Crystal record: LaAlGa2S6 (P4/mmm)

This crystal was modelled from LaYGa2S6 (P4/mmm; itself made from LaAlO3 by substitution) by replacing Y by Al.

How was it computed?
We optimised the atoms and lattice with plane-wave PBEsol in GPAW, keeping the symmetry. For comparison we relaxed it with the machine-learned potential SevenNet-l3i5.

Computing times, on virtual CPUs of a shared server
Method | k-points | One run
PBEsol (GPAW) | 7×7×4 | 2.7 min on 2 CPUs
SevenNet-l3i5 | n/a | under 1 s on 1 CPU
One run is the wall time to compute the 10-atom cell from scratch, at fixed geometry with those k-points, plus any analysis of its bands, orbitals and charges, which differs between methods.

A machine-learned potential finds that this structure, once disturbed, distorts and gains at least 530 meV per atom. The density of states is a broadened average over interpolated bands, and can be 20% or more from the value at the Fermi level itself. The formation energy's elemental references include the S8 molecule.

Where are the atoms?
The crystal is tetragonal (P4/mmm). Its primitive cell in JSON:
{"lattice_angstrom": [[4.4229, 0.0, 0.0], [0.0, 4.4229, 0.0], [0.0, 0.0, 10.7064]], "species": ["S", "S", "S", "S", "S", "S", "Ga", "Ga", "Al", "La"], "fractional": [[0.5, 0.0, 0.7943], [0.0, 0.5, 0.7943], [0.0, 0.0, 0.0], [0.5, 0.0, 0.2057], [0.0, 0.5, 0.2057], [0.0, 0.0, 0.5], [0.0, 0.0, 0.7168], [0.0, 0.0, 0.2832], [0.5, 0.5, 0.5], [0.5, 0.5, 0.0]]}

What does the calculation predict?
Formation energy (eV/atom): PBEsol gives −0.564, SevenNet-l3i5 gives −0.526
Volume per atom (Å³): PBEsol gives 20.94, SevenNet-l3i5 gives 21.22
Density of states at E_F (states/eV per atom): PBEsol gives 0.64

It has no band gap in PBEsol, and the states at the Fermi level are mainly S p.

What is known of its stability?
At 0 K, SevenNet-l3i5 finds it unstable against strain.